Relaxed structures: Cu2ZnSiSe4

In Cu2ZnSiSe4, every Se atom was replaced by S or Te. Each began in the structure of Cu2ZnSiSe4, and the atoms and the lattice relaxed within its symmetry.

Cu2ZnSiS4 (I-4), relaxed in PBEsol (GPAW):
{"group": "I-4", "cell": {"a": 5.232, "c": 10.332}, "sites": [["Cu", "2a", 0, 0, 0], ["Cu", "2c", 0, 0.5, 0.25], ["S", "8g", 0.2354, 0.2431, 0.3802], ["Si", "2b", 0, 0, 0.5], ["Zn", "2d", 0, 0.5, 0.75]]}

Cu2ZnSiTe4 (I-4), relaxed in PBEsol (GPAW):
{"group": "I-4", "cell": {"a": 5.934, "c": 11.785}, "sites": [["Cu", "2a", 0, 0, 0], ["Cu", "2c", 0, 0.5, 0.25], ["Si", "2b", 0, 0, 0.5], ["Te", "8g", 0.2438, 0.744, 0.1242], ["Zn", "2d", 0, 0.5, 0.75]]}

Cu2ZnSiS4 (I-4), held on the lattice of Cu2ZnSiSe4, relaxed in PBEsol (GPAW):
{"group": "I-4", "cell": {"a": 5.526, "c": 10.921}, "sites": [["Cu", "2a", 0, 0, 0], ["Cu", "2c", 0, 0.5, 0.25], ["S", "8g", 0.2305, 0.2369, 0.3819], ["Si", "2b", 0, 0, 0.5], ["Zn", "2d", 0, 0.5, 0.75]]}
